AuInO2 (P4/mmm)

AuInO2 was derived from AuAlO2 (P4mm; itself made from SnO by substitution) by replacing Al by In.

Our DFT code relaxed the cell in r2SCAN+D3(BJ), with our DFT code's soft PAW datasets, plane waves to 500 eV, Gaussian smearing of 0.1 eV. A copy was also relaxed with rVV10 (VASP) and LDA (our DFT code).

Computing times, on virtual CPUs of a shared Intel Xeon (Granite Rapids) server
Method | k-points | One run
r2SCAN+D3(BJ) (our DFT code) | 10×10×9 | 39 s on 1 CPU
r2SCAN+D3(BJ) (VASP) | 10×10×9 | not given
rVV10 (VASP) | 10×10×9 | not given
LDA (our DFT code) | 10×10×9 | 9.2 s on 1 CPU
r2SCAN (our DFT code) | 10×10×9 | 19 s on 1 CPU
One run is the wall time to compute the 4-atom cell from scratch, at fixed geometry with those k-points, plus any analysis of its bands, orbitals and charges, which differs between methods.

The cell's proportions changed by 32% as it relaxed. A machine-learned potential finds that this structure, once disturbed, distorts and gains at least 437 meV per atom. The Fermi velocity is from interpolated bands, which at times puts it 10 to 20% too low. The density of states is a broadened average over interpolated bands, and can be 20% or more from the value at the Fermi level itself.

Property | r2SCAN+D3(BJ) | rVV10 | LDA
Formation energy (eV/atom) | −0.352 | −0.401 | −0.372
Volume per atom (Å³) | 14.65 | 15.51 | 13.86
Density of states at E_F (states/eV per atom) | 0.35 | 0.49 | 0.41
Mean Fermi velocity (10⁵ m/s) | 2.6 | 2.5 | 3.0

It has no band gap in r2SCAN+D3(BJ), and the states at the Fermi level are mainly O p and Au d.

The crystal is tetragonal (P4/mmm). Its primitive cell in POSCAR format:
AuInO2
1.0
4.1122 0 0
0 4.1122 0
0 0 3.4663
O In Au
2 1 1
Direct
0.5 0 0.875
0 0.5 0.875
0.5 0.5 0.875
0 0 0.375